Relaxed structures: Hg11Ga4P4Cl16

A uniaxial stress strained Hg11Ga4P4Cl16 along [001]. Positive strain is tensile. The atoms and the rest of the lattice relaxed, so that the only stress is the imposed one.

Hg11Ga4P4Cl16 (C2/m), relaxed in LDA:
{"group": "C2/m", "cell": {"a": 12.646, "b": 7.001, "c": 21.757, "beta": 94.94}, "sites": [["Cl", "4i", 0.0647, 0, 0.0812], ["Cl", "4i", 0.0723, 0.5, 0.6499], ["Cl", "4i", 0.1304, 0.5, 0.4785], ["Cl", "4i", 0.2403, 0, 0.2159], ["Cl", "8j", 0.1633, 0.2498, 0.3379], ["Cl", "8j", 0.1865, 0.2464, 0.9125], ["Ga", "4i", 0.0965, 0.5, 0.3808], ["Ga", "4i", 0.2306, 0, 0.115], ["Hg", "2c", 0, 0, 0.5], ["Hg", "4i", 0.0214, 0.5, 0.0583], ["Hg", "4i", 0.0464, 0, 0.6178], ["Hg", "4i", 0.2375, 0.5, 0.2192], ["Hg", "8j", 0.0129, 0.2497, 0.7803], ["P", "4i", 0.066, 0.5, 0.1678], ["P", "4i", 0.0921, 0, 0.7289]]}

Hg11Ga4P4Cl16 (C2/m), -2% uniaxial strain along [001], relaxed in LDA:
{"group": "C2/m", "cell": {"a": 12.828, "b": 7.026, "c": 21.322, "beta": 93.23}, "sites": [["Cl", "4i", 0.0704, 0.5, 0.648], ["Cl", "4i", 0.0763, 0, 0.0808], ["Cl", "4i", 0.1292, 0.5, 0.4806], ["Cl", "4i", 0.2467, 0, 0.2166], ["Cl", "8j", 0.1613, 0.2503, 0.3371], ["Cl", "8j", 0.1789, 0.2466, 0.9144], ["Ga", "4i", 0.0952, 0.5, 0.3817], ["Ga", "4i", 0.2389, 0, 0.114], ["Hg", "2c", 0, 0, 0.5], ["Hg", "4i", 0.0265, 0.5, 0.0582], ["Hg", "4i", 0.0503, 0, 0.6183], ["Hg", "4i", 0.2427, 0.5, 0.2174], ["Hg", "8j", 0.0077, 0.25, 0.7804], ["P", "4i", 0.0741, 0.5, 0.1681], ["P", "4i", 0.0915, 0, 0.7308]]}

Hg11Ga4P4Cl16 (C2/m), -1% uniaxial strain along [001], relaxed in LDA:
{"group": "C2/m", "cell": {"a": 12.734, "b": 7.016, "c": 21.535, "beta": 94.13}, "sites": [["Cl", "4i", 0.069, 0.5, 0.6497], ["Cl", "4i", 0.073, 0, 0.0802], ["Cl", "4i", 0.1303, 0.5, 0.4796], ["Cl", "4i", 0.2448, 0, 0.216], ["Cl", "8j", 0.1652, 0.2504, 0.3376], ["Cl", "8j", 0.1802, 0.2466, 0.9133], ["Ga", "4i", 0.098, 0.5, 0.3812], ["Ga", "4i", 0.2369, 0, 0.1143], ["Hg", "2c", 0, 0, 0.5], ["Hg", "4i", 0.0253, 0.5, 0.0582], ["Hg", "4i", 0.0464, 0, 0.6183], ["Hg", "4i", 0.2437, 0.5, 0.2177], ["Hg", "8j", 0.0066, 0.2499, 0.7804], ["P", "4i", 0.0734, 0.5, 0.1677], ["P", "4i", 0.0884, 0, 0.7301]]}

Hg11Ga4P4Cl16 (C2/m), +1% uniaxial strain along [001], relaxed in LDA:
{"group": "C2/m", "cell": {"a": 12.557, "b": 6.999, "c": 21.962, "beta": 95.89}, "sites": [["Cl", "4i", 0.0639, 0, 0.0808], ["Cl", "4i", 0.067, 0.5, 0.6536], ["Cl", "4i", 0.132, 0.5, 0.4772], ["Cl", "4i", 0.2425, 0, 0.2152], ["Cl", "8j", 0.1716, 0.2501, 0.3386], ["Cl", "8j", 0.1856, 0.2465, 0.9119], ["Ga", "4i", 0.1028, 0.5, 0.3798], ["Ga", "4i", 0.2314, 0, 0.1152], ["Hg", "2c", 0, 0, 0.5], ["Hg", "4i", 0.0221, 0.5, 0.0581], ["Hg", "4i", 0.0409, 0, 0.6178], ["Hg", "4i", 0.2433, 0.5, 0.2186], ["Hg", "8j", 0.0071, 0.2498, 0.7803], ["P", "4i", 0.0693, 0.5, 0.1671], ["P", "4i", 0.0844, 0, 0.7287]]}

Hg11Ga4P4Cl16 (C2/m), +2% uniaxial strain along [001], relaxed in LDA:
{"group": "C2/m", "cell": {"a": 12.47, "b": 6.993, "c": 22.178, "beta": 96.89}, "sites": [["Cl", "4i", 0.058, 0, 0.0815], ["Cl", "4i", 0.065, 0.5, 0.6559], ["Cl", "4i", 0.1333, 0.5, 0.476], ["Cl", "4i", 0.2417, 0, 0.2149], ["Cl", "8j", 0.1761, 0.25, 0.3393], ["Cl", "8j", 0.1898, 0.2464, 0.9114], ["Ga", "4i", 0.1063, 0.5, 0.3792], ["Ga", "4i", 0.2278, 0, 0.1156], ["Hg", "2c", 0, 0, 0.5], ["Hg", "4i", 0.0208, 0.5, 0.058], ["Hg", "4i", 0.0386, 0, 0.6174], ["Hg", "4i", 0.2432, 0.5, 0.219], ["Hg", "8j", 0.0072, 0.2498, 0.7803], ["P", "4i", 0.067, 0.5, 0.1668], ["P", "4i", 0.082, 0, 0.7281]]}

Hg11Ga4P4Cl16 (C2/m), +2% uniaxial strain along [001], other dimensions held, relaxed in LDA:
{"group": "C2/m", "cell": {"a": 12.651, "b": 7.0, "c": 22.198, "beta": 95.1}, "sites": [["Cl", "4i", 0.0657, 0, 0.0822], ["Cl", "4i", 0.0734, 0.5, 0.6537], ["Cl", "4i", 0.1263, 0.5, 0.4732], ["Cl", "4i", 0.2395, 0, 0.2153], ["Cl", "8j", 0.1628, 0.2495, 0.3359], ["Cl", "8j", 0.1852, 0.2469, 0.9103], ["Ga", "4i", 0.0951, 0.5, 0.3772], ["Ga", "4i", 0.2312, 0, 0.1164], ["Hg", "2c", 0, 0, 0.5], ["Hg", "4i", 0.0204, 0.5, 0.058], ["Hg", "4i", 0.0428, 0, 0.6175], ["Hg", "4i", 0.2382, 0.5, 0.2191], ["Hg", "8j", 0.0123, 0.2496, 0.7806], ["P", "4i", 0.066, 0.5, 0.167], ["P", "4i", 0.0906, 0, 0.7285]]}
